Trigonal Ge2Sb2Se5 from first principles

Ge2Sb2Se5 was modelled from Ge2Sb2Te5 (P-3m1) by replacing Te by Se, then rearranging the Ge and Sb atoms into a pattern of space group P3m1.

Method
We optimised the atoms and lattice with plane-wave r2SCAN+rVV10 in VASP, keeping the symmetry.

Computing times, on virtual CPUs of a shared Intel Xeon server
Method | k-points | One run
r2SCAN+rVV10 (VASP) | 10×10×1 | 5 min on 16 CPUs
revTPSS (VASP) | 10×10×1 | 60 min on 1 CPU
HSE06 (VASP) | 5×5×1 | 6.9 min on 16 CPUs
One run is the wall time to compute the 18-atom cell from scratch, at fixed geometry with those k-points, plus any analysis of its bands, orbitals and charges, which differs between methods.

The density of states is a broadened average over interpolated bands, and can be 20% or more from the value at the Fermi level itself.

Structure
The crystal is trigonal (P3m1). Its primitive cell in extended XYZ format, in Å:
18
Lattice="3.9108 0 0 -1.9554 3.3868 0 0 0 33.4715" pbc="T T T"
Ge 0 2.258 14.79
Ge 0 0 11.312
Ge 0 0 5.885
Ge 0 0 22.164
Sb 0 2.258 31.607
Sb 1.955 1.129 2.062
Sb 1.955 1.129 18.461
Sb 0 0 27.667
Se 0 0 0.003
Se 0 0 16.711
Se 1.955 1.129 13.41
Se 1.955 1.129 29.782
Se 0 2.258 3.707
Se 0 2.258 20.189
Se 0 2.258 10.003
Se 0 2.258 26.072
Se 1.955 1.129 7.172
Se 1.955 1.129 23.509

Properties
Property | r2SCAN+rVV10
Formation energy (eV/atom) | −0.182
Volume per atom (Å³) | 24.63
Density of states within 0.4 eV of E_F (states/eV per atom) | 0.32

It has no band gap in r2SCAN+rVV10.

Stability
In r2SCAN+rVV10 another ordering, of space group P-3m1, lies 47 meV/atom lower.